Relaxed structures: ZrGe

Hydrostatic pressure was applied to ZrGe. The atoms and the lattice relaxed at each pressure.

ZrGe (Pnma), relaxed in optB86b-vdW (VASP):
{"group": "Pnma", "cell": {"a": 7.08, "b": 3.939, "c": 5.415}, "sites": [["Ge", "4c", 0.0486, 0.25, 0.6557], ["Zr", "4c", 0.177, 0.25, 0.1333]]}

ZrGe (Pnma), relaxed in OFR2 (VASP):
{"group": "Pnma", "cell": {"a": 7.051, "b": 3.901, "c": 5.379}, "sites": [["Ge", "4c", 0.0481, 0.25, 0.6532], ["Zr", "4c", 0.1769, 0.25, 0.1317]]}

ZrGe (Pnma), relaxed in SCAN (VASP):
{"group": "Pnma", "cell": {"a": 7.055, "b": 3.916, "c": 5.401}, "sites": [["Ge", "4c", 0.0483, 0.25, 0.6529], ["Zr", "4c", 0.1762, 0.25, 0.132]]}

ZrGe (Pnma), relaxed in LDA (SIESTA):
{"group": "Pnma", "cell": {"a": 6.996, "b": 3.876, "c": 5.341}, "sites": [["Ge", "4c", 0.0481, 0.25, 0.6543], ["Zr", "4c", 0.1772, 0.25, 0.1324]]}

ZrGe (Pnma), at 2 GPa, relaxed in r2SCAN (VASP):
{"group": "Pnma", "cell": {"a": 7.062, "b": 3.894, "c": 5.387}, "sites": [["Ge", "4c", 0.0478, 0.25, 0.6519], ["Zr", "4c", 0.1764, 0.25, 0.1306]]}

ZrGe (Pnma), at 2 GPa, relaxed in PBEsol (GPAW):
{"group": "Pnma", "cell": {"a": 6.983, "b": 3.871, "c": 5.342}, "sites": [["Ge", "4c", 0.0474, 0.25, 0.6525], ["Zr", "4c", 0.1767, 0.25, 0.1311]]}

ZrGe (Pnma), at 2 GPa, relaxed in optB86b-vdW (VASP):
{"group": "Pnma", "cell": {"a": 7.043, "b": 3.918, "c": 5.391}, "sites": [["Ge", "4c", 0.0485, 0.25, 0.6551], ["Zr", "4c", 0.1768, 0.25, 0.1327]]}

ZrGe (Pnma), at 2 GPa, relaxed in OFR2 (VASP):
{"group": "Pnma", "cell": {"a": 7.017, "b": 3.88, "c": 5.356}, "sites": [["Ge", "4c", 0.0477, 0.25, 0.6527], ["Zr", "4c", 0.1767, 0.25, 0.1311]]}

ZrGe (Pnma), at 2 GPa, relaxed in SCAN (VASP):
{"group": "Pnma", "cell": {"a": 7.02, "b": 3.896, "c": 5.377}, "sites": [["Ge", "4c", 0.0481, 0.25, 0.6525], ["Zr", "4c", 0.1761, 0.25, 0.1316]]}

ZrGe (Pnma), at 2 GPa, relaxed in LDA (SIESTA):
{"group": "Pnma", "cell": {"a": 6.962, "b": 3.857, "c": 5.319}, "sites": [["Ge", "4c", 0.0479, 0.25, 0.6538], ["Zr", "4c", 0.177, 0.25, 0.132]]}

ZrGe (Pnma), at 4 GPa, relaxed in r2SCAN (VASP):
{"group": "Pnma", "cell": {"a": 7.029, "b": 3.875, "c": 5.365}, "sites": [["Ge", "4c", 0.0477, 0.25, 0.6513], ["Zr", "4c", 0.1762, 0.25, 0.1301]]}

ZrGe (Pnma), at 4 GPa, relaxed in PBEsol (GPAW):
{"group": "Pnma", "cell": {"a": 6.95, "b": 3.854, "c": 5.321}, "sites": [["Ge", "4c", 0.0473, 0.25, 0.6522], ["Zr", "4c", 0.1765, 0.25, 0.1308]]}

ZrGe (Pnma), at 4 GPa, relaxed in optB86b-vdW (VASP):
{"group": "Pnma", "cell": {"a": 7.009, "b": 3.898, "c": 5.369}, "sites": [["Ge", "4c", 0.0484, 0.25, 0.6545], ["Zr", "4c", 0.1765, 0.25, 0.1322]]}

ZrGe (Pnma), at 4 GPa, relaxed in OFR2 (VASP):
{"group": "Pnma", "cell": {"a": 6.983, "b": 3.861, "c": 5.334}, "sites": [["Ge", "4c", 0.0475, 0.25, 0.6523], ["Zr", "4c", 0.1766, 0.25, 0.1307]]}

ZrGe (Pnma), at 4 GPa, relaxed in SCAN (VASP):
{"group": "Pnma", "cell": {"a": 6.987, "b": 3.877, "c": 5.355}, "sites": [["Ge", "4c", 0.0479, 0.25, 0.6522], ["Zr", "4c", 0.176, 0.25, 0.1312]]}

ZrGe (Pnma), at 4 GPa, relaxed in LDA (SIESTA):
{"group": "Pnma", "cell": {"a": 6.93, "b": 3.841, "c": 5.298}, "sites": [["Ge", "4c", 0.0478, 0.25, 0.6534], ["Zr", "4c", 0.1768, 0.25, 0.1316]]}

ZrGe (Pnma), at 8 GPa, relaxed in r2SCAN (VASP):
{"group": "Pnma", "cell": {"a": 6.967, "b": 3.84, "c": 5.324}, "sites": [["Ge", "4c", 0.0475, 0.25, 0.6504], ["Zr", "4c", 0.1758, 0.25, 0.1293]]}

ZrGe (Pnma), at 8 GPa, relaxed in PBEsol (GPAW):
{"group": "Pnma", "cell": {"a": 6.891, "b": 3.821, "c": 5.281}, "sites": [["Ge", "4c", 0.0472, 0.25, 0.6515], ["Zr", "4c", 0.1761, 0.25, 0.1301]]}

ZrGe (Pnma), at 8 GPa, relaxed in optB86b-vdW (VASP):
{"group": "Pnma", "cell": {"a": 6.946, "b": 3.863, "c": 5.327}, "sites": [["Ge", "4c", 0.0482, 0.25, 0.6535], ["Zr", "4c", 0.1761, 0.25, 0.1313]]}

ZrGe (Pnma), at 8 GPa, relaxed in OFR2 (VASP):
{"group": "Pnma", "cell": {"a": 6.922, "b": 3.827, "c": 5.295}, "sites": [["Ge", "4c", 0.0472, 0.25, 0.6513], ["Zr", "4c", 0.1762, 0.25, 0.1299]]}

ZrGe (Pnma), at 8 GPa, relaxed in SCAN (VASP):
{"group": "Pnma", "cell": {"a": 6.927, "b": 3.844, "c": 5.315}, "sites": [["Ge", "4c", 0.0477, 0.25, 0.6515], ["Zr", "4c", 0.1758, 0.25, 0.1305]]}

ZrGe (Pnma), at 8 GPa, relaxed in LDA (SIESTA):
{"group": "Pnma", "cell": {"a": 6.872, "b": 3.81, "c": 5.26}, "sites": [["Ge", "4c", 0.0476, 0.25, 0.6526], ["Zr", "4c", 0.1765, 0.25, 0.1309]]}
